Relaxed structures: Sr2ZnGe2OS6

In Sr2ZnGe2OS6, one S atom in 12 (next to 1 Ge) was replaced by N or Bi. All runs used one cell of 24 atoms, in which the atoms and the lattice relaxed.

Sr2ZnGe2OS6 (P-421m), relaxed in r2SCAN (VASP):
{"group": "P-42_1m", "cell": {"a": 9.449, "c": 6.204}, "sites": [["Ge", "4e", 0.127, 0.373, 0.9232], ["O", "2c", 0, 0.5, 0.8042], ["S", "4e", 0.1343, 0.3657, 0.2693], ["S", "8f", 0.0629, 0.1757, 0.7568], ["Sr", "4e", 0.158, 0.658, 0.5005], ["Zn", "2a", 0, 0, 0]]}

N substituting for S (next to 1 Ge) in Sr2ZnGe2OS6 (P-421m), 1 in 12, spin-polarized, relaxed in r2SCAN (VASP):
24
Lattice="-0.0596 0.0596 6.1246 9.4404 -0.0178 -0.0913 -0.0178 9.4404 0.0913" pbc="T T T"
Zn 4.748 4.672 0.003
Zn 0.022 9.404 0.095
Ge 1.087 3.624 0.353
Ge 8.215 5.919 0.541
O 9.417 4.717 1.244
S 0.612 1.704 1.414
S 3.008 4.099 1.414
S 6.359 5.279 1.548
S 8.855 7.775 1.548
S 6.019 1.262 1.589
S 3.431 8.132 1.68
Sr 3.266 1.445 2.883
Sr 8.083 3.225 3.115
Sr 6.188 7.946 3.058
Sr 1.469 6.068 3.206
S 8.152 5.982 4.517
S 7.731 0.581 4.557
S 5.26 3.106 4.555
S 4.113 6.421 4.649
S 1.588 8.892 4.646
N 0.798 3.914 4.692
O 4.67 0.042 4.831
Ge 5.87 1.237 5.571
Ge 3.457 8.282 5.663

N substituting for S (next to 1 Ge) in Sr2ZnGe2OS6 (P-421m), 1 in 12, spin-polarized, relaxed in PBEsol (VASP):
24
Lattice="-0.0664 0.0664 6.051 9.3792 -0.0007 -0.1015 -0.0007 9.3792 0.1015" pbc="T T T"
Zn 4.737 4.636 0.004
Zn 0.053 9.332 0.106
Ge 1.069 3.621 0.323
Ge 8.165 5.903 0.574
O 9.362 4.706 1.285
S 0.617 1.688 1.397
S 3.001 4.072 1.397
S 5.98 1.274 1.587
S 6.303 5.262 1.574
S 8.806 7.765 1.574
S 3.415 8.088 1.688
Sr 3.243 1.446 2.845
Sr 6.142 7.925 3.012
Sr 8.05 3.209 3.072
Sr 1.479 6.018 3.173
S 7.69 0.57 4.466
S 5.248 3.12 4.459
S 8.14 5.928 4.464
N 0.72 3.969 4.617
S 4.118 6.378 4.568
S 1.568 8.82 4.56
O 4.627 0.062 4.733
Ge 5.838 1.248 5.49
Ge 3.441 8.231 5.591

Bi substituting for S (next to 1 Ge) in Sr2ZnGe2OS6 (P-421m), 1 in 12, spin-polarized, relaxed in r2SCAN (VASP):
24
Lattice="-0.0137 0.0137 6.3456 9.4901 -0.1335 -0.0212 -0.1335 9.4901 0.0212" pbc="T T T"
Zn 0.049 0.108 0.013
Zn 4.571 4.629 0.013
Ge 8.174 5.861 0.49
Ge 1.094 3.585 0.674
O 9.338 4.697 1.346
S 6.265 5.312 1.479
S 8.723 7.77 1.479
S 6.081 1.119 1.638
S 0.506 1.666 1.697
S 3.012 4.172 1.697
S 3.426 8.087 1.659
Sr 3.395 1.283 2.985
Sr 7.748 3.24 3.059
Sr 1.305 6.42 3.08
Sr 6.172 7.863 3.24
Bi 1.352 3.327 4.466
S 8.099 5.936 4.678
S 7.872 0.596 4.781
S 3.949 6.297 4.803
S 5.254 2.954 4.86
S 1.591 8.915 4.882
O 4.726 9.309 5.108
Ge 5.981 1.097 5.825
Ge 3.448 8.187 5.847

Bi substituting for S (next to 1 Ge) in Sr2ZnGe2OS6 (P-421m), 1 in 12, spin-polarized, relaxed in PBEsol (VASP):
24
Lattice="-0.0186 0.0186 6.2384 9.4336 -0.1592 -0.0283 -0.1592 9.4336 0.0283" pbc="T T T"
Zn 0.054 0.14 0.014
Zn 4.497 4.583 0.014
Ge 8.093 5.818 0.475
Ge 1.074 3.563 0.666
O 9.257 4.655 1.342
S 6.183 5.271 1.47
S 8.64 7.728 1.47
S 6.068 1.082 1.639
S 0.497 1.659 1.738
S 2.978 4.14 1.738
S 3.396 8.002 1.668
Sr 3.4 1.238 2.929
Sr 7.696 3.222 3.004
Sr 1.256 6.375 3.032
Sr 6.109 7.802 3.187
Bi 1.369 3.268 4.357
S 8.035 5.877 4.55
S 7.841 0.598 4.657
S 3.88 6.229 4.686
S 5.206 2.94 4.755
S 1.537 8.865 4.783
O 4.675 9.237 4.987
Ge 5.952 1.085 5.716
Ge 3.393 8.119 5.744
